Relaxed structures: GeSi3C3Sn

In GeSi3C3Sn, every Si atom was replaced by Zr, Nb, Hf or Pb. Each began in the structure of GeSi3C3Sn, and the atoms and the lattice relaxed within its symmetry.

GeSi3C3Sn (Pmm2), relaxed in r2SCAN+rVV10:
{"group": "Pmm2", "cell": {"a": 3.041, "b": 3.123, "c": 12.821}, "sites": [["C", "1a", 0, 0, 0.9844], ["C", "1d", 0.5, 0.5, 0.1514], ["C", "1d", 0.5, 0.5, 0.8148], ["Ge", "1a", 0, 0, 0.5742], ["Si", "1b", 0, 0.5, 0.0712], ["Si", "1b", 0, 0.5, 0.7311], ["Si", "1c", 0.5, 0, 0.9012], ["Sn", "1c", 0.5, 0, 0.2717]]}

GeSi3C3Sn (Pmm2), relaxed in rVV10:
{"group": "Pmm2", "cell": {"a": 3.087, "b": 3.148, "c": 12.911}, "sites": [["C", "1a", 0, 0, 0.984], ["C", "1d", 0.5, 0.5, 0.1509], ["C", "1d", 0.5, 0.5, 0.8142], ["Ge", "1a", 0, 0, 0.5711], ["Si", "1b", 0, 0.5, 0.0713], ["Si", "1b", 0, 0.5, 0.7304], ["Si", "1c", 0.5, 0, 0.9007], ["Sn", "1c", 0.5, 0, 0.2774]]}

GeZr3C3Sn (Pmm2), unstable to distortion according to a learned potential, relaxed in rVV10:
{"group": "Pmm2", "cell": {"a": 3.576, "b": 3.659, "c": 11.874}, "sites": [["C", "1a", 0, 0, 0.0001], ["C", "1d", 0.5, 0.5, 0.2178], ["C", "1d", 0.5, 0.5, 0.7856], ["Ge", "1a", 0, 0, 0.5034], ["Sn", "1b", 0, 0.5, 0.6789], ["Zr", "1b", 0, 0.5, 0.1078], ["Zr", "1c", 0.5, 0, 0.3121], ["Zr", "1c", 0.5, 0, 0.8943]]}

GeNb3C3Sn (Pmm2), relaxed in r2SCAN+rVV10:
{"group": "Pmm2", "cell": {"a": 3.469, "b": 3.484, "c": 11.11}, "sites": [["C", "1a", 0, 0, 0.0005], ["C", "1d", 0.5, 0.5, 0.215], ["C", "1d", 0.5, 0.5, 0.7944], ["Ge", "1a", 0, 0, 0.4908], ["Nb", "1b", 0, 0.5, 0.1125], ["Nb", "1c", 0.5, 0, 0.3087], ["Nb", "1c", 0.5, 0, 0.9012], ["Sn", "1b", 0, 0.5, 0.6769]]}

GeNb3C3Sn (Pmm2), relaxed in rVV10:
{"group": "Pmm2", "cell": {"a": 3.515, "b": 3.517, "c": 11.32}, "sites": [["C", "1a", 0, 0, 0.0014], ["C", "1d", 0.5, 0.5, 0.2131], ["C", "1d", 0.5, 0.5, 0.7981], ["Ge", "1a", 0, 0, 0.4875], ["Nb", "1b", 0, 0.5, 0.1124], ["Nb", "1c", 0.5, 0, 0.3062], ["Nb", "1c", 0.5, 0, 0.9027], ["Sn", "1b", 0, 0.5, 0.6786]]}

GeHf3C3Sn (Pmm2), unstable to distortion according to a learned potential, relaxed in rVV10:
{"group": "Pmm2", "cell": {"a": 3.566, "b": 3.633, "c": 11.717}, "sites": [["C", "1a", 0, 0, 0.0007], ["C", "1d", 0.5, 0.5, 0.2166], ["C", "1d", 0.5, 0.5, 0.7875], ["Ge", "1a", 0, 0, 0.5011], ["Hf", "1b", 0, 0.5, 0.1084], ["Hf", "1c", 0.5, 0, 0.3105], ["Hf", "1c", 0.5, 0, 0.896], ["Sn", "1b", 0, 0.5, 0.679]]}

GePb3C3Sn (Pmm2), relaxed in r2SCAN+rVV10:
{"group": "Pmm2", "cell": {"a": 3.783, "b": 3.919, "c": 11.187}, "sites": [["C", "1a", 0, 0, 0.9987], ["C", "1d", 0.5, 0.5, 0.2301], ["C", "1d", 0.5, 0.5, 0.7657], ["Ge", "1a", 0, 0, 0.5113], ["Pb", "1b", 0, 0.5, 0.1109], ["Pb", "1c", 0.5, 0, 0.3429], ["Pb", "1c", 0.5, 0, 0.8814], ["Sn", "1b", 0, 0.5, 0.659]]}

GePb3C3Sn (Pmm2), relaxed in rVV10:
{"group": "Pmm2", "cell": {"a": 3.851, "b": 3.974, "c": 11.619}, "sites": [["C", "1a", 0, 0, 0.998], ["C", "1d", 0.5, 0.5, 0.2285], ["C", "1d", 0.5, 0.5, 0.7661], ["Ge", "1a", 0, 0, 0.5118], ["Pb", "1b", 0, 0.5, 0.1102], ["Pb", "1c", 0.5, 0, 0.3406], ["Pb", "1c", 0.5, 0, 0.8827], ["Sn", "1b", 0, 0.5, 0.662]]}
